Relaxed structures: BiPO4

The amount of Se in BiPO4 was varied, by putting it in place of one O atom (site 2 of 2) in cells of 48, 24 and 12 atoms. In each cell the atoms and the lattice relaxed.

BiPO4 (Cmcm), relaxed in AM05 (Quantum ESPRESSO):
{"group": "Cmcm", "cell": {"a": 7.023, "b": 6.396, "c": 7.245}, "sites": [["Bi", "4c", 0, 0.1324, 0.75], ["O", "8f", 0, 0.1862, 0.0827], ["O", "8g", 0.1765, 0.4851, 0.25], ["P", "4c", 0, 0.3412, 0.25]]}

BiPO4 (Cmcm), relaxed in r2SCANh+SOC (our DFT code):
{"group": "Cmcm", "cell": {"a": 6.972, "b": 6.427, "c": 7.228}, "sites": [["Bi", "4c", 0, 0.1285, 0.75], ["O", "8f", 0, 0.1845, 0.0844], ["O", "8g", 0.1764, 0.4787, 0.25], ["P", "4c", 0, 0.3383, 0.25]]}

Se substituting for O (site 2 of 2) in BiPO4 (Cmcm), 3.12% Se, relaxed in HSE06 (our DFT code):
48
Lattice="-10.0592 0.0285 0.0256 -1.1438 0.0806 9.6311 4.4368 7.2546 4.8637" pbc="T T T"
O -4.141 0.725 0.765
O -6.963 1.492 1.007
P -3.468 1.933 1.441
Se 0.185 0.552 1.536
P -8.281 2.062 1.546
O -3.226 1.667 2.928
O -8.11 2.429 3.011
O 1.304 5.339 3.815
O -3.727 5.548 3.934
Bi -1.232 1.706 4.037
Bi -6.213 1.827 4.038
O -6.395 4.368 4.03
O -1.495 4.293 4.084
O -4.484 2.921 5.44
O -9.578 0.744 5.488
Bi 0.181 5.369 5.613
O -4.674 0.539 5.652
Bi -4.837 5.127 5.698
O -7.351 1.962 5.845
O 0.449 3.139 5.765
O -2.361 1.62 5.916
P -3.871 1.717 6.193
P -8.864 1.893 6.218
O -2.838 5.395 6.733
O 2.215 5.55 6.715
O -8.896 1.715 7.74
O -4.015 1.898 7.707
P -2.843 5.492 8.267
P 2.19 5.529 8.251
O 0.683 5.548 8.617
O -4.327 5.283 8.687
Bi -2.009 1.877 8.778
O -1.95 4.382 8.846
O -2.276 6.816 8.782
Bi -6.916 1.752 8.854
O -7.12 4.353 8.855
O 2.916 6.738 8.885
O 0.071 3.22 10.279
O -3.288 2.389 10.401
Bi -0.415 5.418 10.435
Bi -5.511 5.422 10.469
O -5.593 3.193 10.885
O 1.62 5.4 11.476
O -3.471 5.465 11.559
P 1.648 5.53 13.006
P -3.398 5.547 13.085
O 2.24 6.862 13.448
O -2.591 6.787 13.552

Se substituting for O (site 2 of 2) in BiPO4 (Cmcm), 3.12% Se, relaxed in PBEsol (our DFT code):
48
Lattice="-9.6831 -0.0302 -0.0543 -1.0256 0.0233 9.4061 4.352 7.3198 4.7499" pbc="T T T"
O -3.929 0.697 0.787
O -6.642 1.561 1.156
P -3.358 1.974 1.475
Se -9.506 0.439 1.578
P -8.037 2.049 1.595
O -3.342 1.832 3.014
O -7.994 2.45 3.07
O -6.068 4.197 3.807
O -1.249 4.295 3.851
Bi -5.912 1.821 3.983
Bi -1.119 1.834 4.021
O -9.259 0.646 5.347
Bi -4.596 5.217 5.301
Bi 0.192 5.459 5.385
O -4.434 2.894 5.503
O -4.515 0.487 5.562
O 0.321 3.1 5.675
O -2.238 1.652 5.949
O -7.067 1.894 5.878
P -8.604 1.813 6.145
P -3.765 1.672 6.206
O -2.405 5.411 6.33
O 2.444 5.565 6.375
O -8.737 1.645 7.673
O -3.928 1.745 7.736
P -2.597 5.427 7.863
P 2.223 5.533 7.9
O -4.118 5.292 8.128
O 0.686 5.51 8.101
O -6.74 4.285 8.506
O -1.805 4.251 8.523
O -1.953 6.677 8.534
Bi -6.506 1.754 8.672
Bi -1.711 1.832 8.684
O 2.873 6.731 8.669
Bi -5.381 5.431 10.034
Bi -0.486 5.465 10.047
O 0.005 3.141 10.106
O -2.966 2.381 10.426
O -5.377 3.114 10.418
O -2.796 5.52 11.031
O 1.981 5.378 11.051
P -2.975 5.521 12.55
P 1.847 5.459 12.583
O -4.508 5.5 12.802
O 0.325 5.466 12.889
O -2.286 6.746 13.243
O 2.569 6.686 13.185

Se substituting for O (site 2 of 2) in BiPO4 (Cmcm), 3.12% Se, relaxed in r2SCAN (our DFT code):
48
Lattice="-9.9162 0.0212 -0.0381 -1.0668 0.0997 9.4981 4.4097 7.247 4.8432" pbc="T T T"
O -4.019 0.704 0.725
O -6.811 1.503 1.015
P -3.397 1.929 1.434
Se -9.714 0.546 1.503
P -8.155 2.063 1.499
O -3.206 1.657 2.932
O -8.035 2.454 2.967
O 1.284 5.339 3.743
O -3.681 5.544 3.797
Bi -6.062 1.848 3.924
O -6.283 4.314 3.925
Bi -1.149 1.756 3.985
O -1.459 4.271 4.013
O -4.366 2.909 5.34
O -9.379 0.728 5.364
O -4.593 0.532 5.595
Bi -4.787 5.12 5.593
Bi 0.164 5.409 5.567
O 0.437 3.128 5.722
O -7.183 1.991 5.779
O -2.263 1.596 5.884
P -3.78 1.711 6.132
P -8.704 1.891 6.12
O -2.721 5.412 6.572
O 2.278 5.568 6.61
O -8.758 1.7 7.644
O -3.939 1.919 7.645
P -2.75 5.481 8.109
P 2.21 5.537 8.147
O -4.242 5.274 8.504
O 0.691 5.573 8.466
Bi -6.712 1.8 8.688
Bi -1.858 1.9 8.656
O -6.984 4.331 8.696
O -1.863 4.354 8.682
O -2.165 6.783 8.673
O 2.942 6.725 8.822
O 0.127 3.216 10.123
O -3.123 2.449 10.319
Bi -0.415 5.433 10.309
Bi -5.414 5.456 10.32
O -5.483 3.178 10.716
O 1.704 5.395 11.294
O -3.281 5.504 11.339
P 1.713 5.527 12.825
P -3.256 5.564 12.869
O 2.343 6.832 13.297
O -2.443 6.784 13.387

Se substituting for O (site 2 of 2) in BiPO4 (Cmcm), 3.12% Se, relaxed in r2SCANh+SOC (our DFT code):
48
Lattice="-9.9947 0.0447 -0.0466 -1.0677 0.1224 9.517 4.4315 7.2175 4.8723" pbc="T T T"
O -4.054 0.713 0.701
O -6.861 1.499 0.956
Se -9.773 0.581 1.429
P -3.41 1.918 1.405
P -8.192 2.073 1.45
O -3.174 1.626 2.891
O -8.056 2.447 2.918
O 1.27 5.295 3.823
Bi -1.172 1.729 3.95
Bi -6.128 1.857 3.905
O -3.734 5.564 3.914
O -6.352 4.359 3.961
O -1.526 4.265 4.078
O -9.432 0.768 5.342
O -4.346 2.925 5.281
O -4.619 0.56 5.588
Bi 0.186 5.368 5.631
O -7.23 2.019 5.728
O 0.481 3.139 5.737
Bi -4.82 5.082 5.681
O -2.273 1.58 5.823
P -3.782 1.733 6.083
P -8.747 1.917 6.089
O -2.807 5.408 6.653
O 2.232 5.547 6.675
O -8.769 1.712 7.609
O -3.919 1.975 7.59
P -2.796 5.501 8.187
P 2.21 5.527 8.213
Bi -1.894 1.922 8.637
O -4.275 5.265 8.611
O 0.7 5.594 8.563
Bi -6.772 1.794 8.669
O -7.072 4.35 8.739
O -1.877 4.406 8.744
O -2.254 6.83 8.707
O 2.967 6.718 8.836
O 0.185 3.244 10.127
O -3.149 2.452 10.28
Bi -5.431 5.447 10.396
Bi -0.38 5.423 10.382
O -5.482 3.204 10.755
O 1.656 5.403 11.378
O -3.397 5.489 11.439
P 1.692 5.542 12.907
P -3.325 5.573 12.968
O 2.269 6.874 13.345
O -2.491 6.796 13.423

Se substituting for O (site 2 of 2) in BiPO4 (Cmcm), 6.25% Se, relaxed in HSE06 (our DFT code):
24
Lattice="-4.412 -0.1044 -4.9158 5.3421 0.0133 -4.7537 -0.0966 -7.803 -0.0803" pbc="T T T"
Se 1.118 -7.41 -8.14
O -0.853 -1.948 -7.813
O 2.654 -5.241 -6.748
P 3.732 -2.193 -6.273
P -1.104 -1.909 -6.324
O -2.625 -1.974 -6.089
O 2.261 -2.317 -5.865
Bi -0.344 -6.285 -5.811
O -0.401 -3.077 -5.581
O 4.456 -1.026 -5.581
O -0.507 -0.652 -5.592
Bi 4.585 -5.601 -5.548
O 1.359 -6.721 -4.373
O -3.426 -4.765 -4.37
Bi -3.887 -2.27 -4.323
Bi 0.934 -2.276 -4.077
O -1.419 -6.275 -3.886
O 3.32 -5.18 -3.878
P 1.899 -5.62 -3.452
O 0.972 -4.384 -3.543
P -2.776 -5.777 -3.415
O -1.485 -2.2 -3.034
O 1.963 -6.101 -2
O -0.768 -3.415 -0.923

Se substituting for O (site 2 of 2) in BiPO4 (Cmcm), 6.25% Se, relaxed in PBEsol (our DFT code):
24
Lattice="-4.3578 -0.0782 -4.8285 5.2886 0.0481 -4.681 -0.1055 -7.584 -0.033" pbc="T T T"
Se 1.023 -7.159 -7.887
O -0.781 -1.843 -7.8
O 2.525 -5.022 -6.451
P -1.074 -1.866 -6.3
P 3.716 -2.015 -6.233
O -2.615 -1.939 -6.143
O 2.211 -2.109 -5.926
O -0.387 -3.071 -5.578
O 4.431 -0.813 -5.572
Bi -0.299 -5.932 -5.542
O -0.497 -0.641 -5.486
Bi 4.559 -5.512 -5.404
O 1.39 -6.671 -4.18
O -3.36 -4.59 -4.225
Bi -3.795 -2.206 -4.241
Bi 0.91 -2.11 -4.037
O 3.304 -4.998 -3.683
O -1.389 -6.118 -3.592
O 0.869 -4.317 -3.574
P 1.877 -5.479 -3.304
P -2.783 -5.604 -3.203
O -1.395 -2.114 -3.086
O 1.886 -5.86 -1.806
O -0.769 -3.278 -0.901

Se substituting for O (site 2 of 2) in BiPO4 (Cmcm), 12.5% Se, relaxed in HSE06 (our DFT code):
12
Lattice="-4.8385 0.0023 -0.1703 0.3727 0.0023 -4.8272 0.0029 -8.7665 0.0033" pbc="T T T"
Bi -3.98 -2.539 -4.454
O -3.739 -5.056 -4.184
Se -3.682 -8.012 -4.12
O -1.459 -5.929 -3.493
P -2.958 -6.094 -3.31
O -1.128 -2.593 -3.108
O -3.308 -5.929 -1.841
P -1.449 -2.55 -1.622
O -2.962 -2.593 -1.469
O -0.765 -3.763 -0.856
O -0.776 -1.382 -0.869
Bi -0.571 -6.132 -0.639

Se substituting for O (site 2 of 2) in BiPO4 (Cmcm), 12.5% Se, relaxed in PBEsol (our DFT code):
12
Lattice="-4.7795 0.0026 -0.1169 0.4191 0.0026 -4.7626 0.0034 -8.5555 0.0039" pbc="T T T"
Bi -3.846 -2.441 -4.304
O -3.623 -4.923 -4.054
Se -3.582 -7.898 -4.008
O -1.333 -5.82 -3.356
P -2.852 -5.984 -3.191
O -1.145 -2.502 -3.13
O -3.186 -5.82 -1.701
P -1.45 -2.454 -1.622
O -2.982 -2.502 -1.488
O -0.77 -3.682 -0.861
O -0.782 -1.272 -0.876
Bi -0.591 -6.004 -0.662

Se substituting for O (site 2 of 2) in BiPO4 (Cmcm), 12.5% Se, relaxed in r2SCAN (our DFT code):
12
Lattice="-4.8012 -0.009 -0.1449 0.3938 -0.009 -4.7872 -0.0168 -8.5819 -0.0188" pbc="T T T"
Bi -3.927 -2.485 -4.395
O -3.68 -4.951 -4.118
Se -3.586 -7.914 -4.013
O -1.388 -5.796 -3.415
P -2.892 -5.973 -3.236
O -1.167 -2.557 -3.149
O -3.239 -5.796 -1.762
P -1.478 -2.501 -1.654
O -2.998 -2.557 -1.512
O -0.79 -3.713 -0.884
O -0.817 -1.32 -0.914
Bi -0.584 -6.036 -0.653

Se substituting for O (site 2 of 2) in BiPO4 (Cmcm), 12.5% Se, relaxed in AM05 (Quantum ESPRESSO):
12
Lattice="-4.8187 -0.002 -0.1304 0.4101 -0.002 -4.803 -0.0046 -8.6982 -0.0051" pbc="T T T"
Bi -3.91 -2.502 -4.376
Se -3.646 -8.004 -4.081
O -3.677 -5.022 -4.114
O -1.383 -5.934 -3.417
P -2.904 -6.094 -3.25
O -1.143 -2.543 -3.134
O -3.24 -5.934 -1.757
P -1.453 -2.499 -1.626
O -2.986 -2.543 -1.486
O -0.769 -3.73 -0.861
O -0.78 -1.315 -0.873
Bi -0.587 -6.092 -0.656

Se substituting for O (site 2 of 2) in BiPO4 (Cmcm), 12.5% Se, relaxed in r2SCANh+SOC (our DFT code):
12
Lattice="-4.8088 -0.0111 -0.1591 0.3804 -0.0111 -4.7964 -0.0204 -8.6303 -0.0228" pbc="T T T"
Bi -3.97 -2.515 -4.443
O -3.707 -4.987 -4.148
Se -3.609 -7.938 -4.039
O -1.417 -5.824 -3.446
P -2.913 -5.993 -3.26
O -1.166 -2.577 -3.144
O -3.265 -5.824 -1.794
P -1.48 -2.524 -1.656
O -2.993 -2.577 -1.511
O -0.788 -3.724 -0.882
O -0.818 -1.342 -0.915
Bi -0.566 -6.09 -0.633
